Relaxed structures: Sr2Cu2Al

Biaxial strain was applied to Sr2Cu2Al in the (0001) plane. Positive strain is tensile. Indices refer to the conventional cell of the ordered crystal (R-3m). The atoms and the rest of the lattice relaxed, so that the only stress is the imposed one.

Sr2Cu2Al (R-3m), unstable to distortion according to a learned potential, relaxed in PBEsol:
{"group": "R-3m", "cell": {"a": 4.235, "c": 27.627}, "sites": [["Al", "3a", 0, 0, 0], ["Cu", "6c", 0, 0, 0.3184], ["Sr", "6c", 0, 0, 0.4252]]}

Sr2Cu2Al (R-3m), unstable to distortion according to a learned potential, relaxed in r2SCAN+SOC:
{"group": "R-3m", "cell": {"a": 4.269, "c": 27.83}, "sites": [["Al", "3a", 0, 0, 0], ["Cu", "6c", 0, 0, 0.319], ["Sr", "6c", 0, 0, 0.4256]]}

Sr2Cu2Al (R-3m), -2.4% biaxial strain in the (0001) plane, relaxed in r2SCAN:
{"group": "R-3m", "cell": {"a": 4.166, "c": 27.838}, "sites": [["Al", "3a", 0, 0, 0], ["Cu", "6c", 0, 0, 0.3184], ["Sr", "6c", 0, 0, 0.427]]}

Sr2Cu2Al (R-3m), -2.4% biaxial strain in the (0001) plane, relaxed in PBEsol:
{"group": "R-3m", "cell": {"a": 4.133, "c": 27.656}, "sites": [["Al", "3a", 0, 0, 0], ["Cu", "6c", 0, 0, 0.3177], ["Sr", "6c", 0, 0, 0.4263]]}

Sr2Cu2Al (R-3m), -2.4% biaxial strain in the (0001) plane, relaxed in r2SCAN+SOC:
{"group": "R-3m", "cell": {"a": 4.167, "c": 27.848}, "sites": [["Al", "3a", 0, 0, 0], ["Cu", "6c", 0, 0, 0.3184], ["Sr", "6c", 0, 0, 0.427]]}

Sr2Cu2Al (R-3m), -1.2% biaxial strain in the (0001) plane, relaxed in r2SCAN:
{"group": "R-3m", "cell": {"a": 4.217, "c": 27.829}, "sites": [["Al", "3a", 0, 0, 0], ["Cu", "6c", 0, 0, 0.3188], ["Sr", "6c", 0, 0, 0.4263]]}

Sr2Cu2Al (R-3m), -1.2% biaxial strain in the (0001) plane, relaxed in PBEsol:
{"group": "R-3m", "cell": {"a": 4.184, "c": 27.638}, "sites": [["Al", "3a", 0, 0, 0], ["Cu", "6c", 0, 0, 0.3181], ["Sr", "6c", 0, 0, 0.4256]]}

Sr2Cu2Al (R-3m), -1.2% biaxial strain in the (0001) plane, relaxed in r2SCAN+SOC:
{"group": "R-3m", "cell": {"a": 4.218, "c": 27.836}, "sites": [["Al", "3a", 0, 0, 0], ["Cu", "6c", 0, 0, 0.3188], ["Sr", "6c", 0, 0, 0.4263]]}

Sr2Cu2Al (R-3m), +1.2% biaxial strain in the (0001) plane, relaxed in r2SCAN:
{"group": "R-3m", "cell": {"a": 4.319, "c": 27.825}, "sites": [["Al", "3a", 0, 0, 0], ["Cu", "6c", 0, 0, 0.3192], ["Sr", "6c", 0, 0, 0.4252]]}

Sr2Cu2Al (R-3m), +1.2% biaxial strain in the (0001) plane, relaxed in PBEsol:
{"group": "R-3m", "cell": {"a": 4.286, "c": 27.604}, "sites": [["Al", "3a", 0, 0, 0], ["Cu", "6c", 0, 0, 0.3186], ["Sr", "6c", 0, 0, 0.4247]]}

Sr2Cu2Al (R-3m), +1.2% biaxial strain in the (0001) plane, relaxed in r2SCAN+SOC:
{"group": "R-3m", "cell": {"a": 4.32, "c": 27.831}, "sites": [["Al", "3a", 0, 0, 0], ["Cu", "6c", 0, 0, 0.3192], ["Sr", "6c", 0, 0, 0.4251]]}

Sr2Cu2Al (R-3m), +2.4% biaxial strain in the (0001) plane, relaxed in r2SCAN:
{"group": "R-3m", "cell": {"a": 4.37, "c": 27.812}, "sites": [["Al", "3a", 0, 0, 0], ["Cu", "6c", 0, 0, 0.3193], ["Sr", "6c", 0, 0, 0.4246]]}

Sr2Cu2Al (R-3m), +2.4% biaxial strain in the (0001) plane, relaxed in PBEsol:
{"group": "R-3m", "cell": {"a": 4.336, "c": 27.566}, "sites": [["Al", "3a", 0, 0, 0], ["Cu", "6c", 0, 0, 0.3187], ["Sr", "6c", 0, 0, 0.4242]]}

Sr2Cu2Al (R-3m), +2.4% biaxial strain in the (0001) plane, relaxed in r2SCAN+SOC:
{"group": "R-3m", "cell": {"a": 4.371, "c": 27.828}, "sites": [["Al", "3a", 0, 0, 0], ["Cu", "6c", 0, 0, 0.3193], ["Sr", "6c", 0, 0, 0.4246]]}

Sr2Cu2Al (R-3m), +2.4% biaxial strain in the (0001) plane, other dimensions held, relaxed in r2SCAN:
{"group": "R-3m", "cell": {"a": 4.37, "c": 27.829}, "sites": [["Al", "3a", 0, 0, 0], ["Cu", "6c", 0, 0, 0.3193], ["Sr", "6c", 0, 0, 0.4246]]}

Sr2Cu2Al (R-3m), +2.4% biaxial strain in the (0001) plane, other dimensions held, relaxed in PBEsol:
{"group": "R-3m", "cell": {"a": 4.336, "c": 27.627}, "sites": [["Al", "3a", 0, 0, 0], ["Cu", "6c", 0, 0, 0.3188], ["Sr", "6c", 0, 0, 0.4241]]}

Sr2Cu2Al (R-3m), +2.4% biaxial strain in the (0001) plane, other dimensions held, relaxed in r2SCAN+SOC:
{"group": "R-3m", "cell": {"a": 4.371, "c": 27.83}, "sites": [["Al", "3a", 0, 0, 0], ["Cu", "6c", 0, 0, 0.3193], ["Sr", "6c", 0, 0, 0.4246]]}
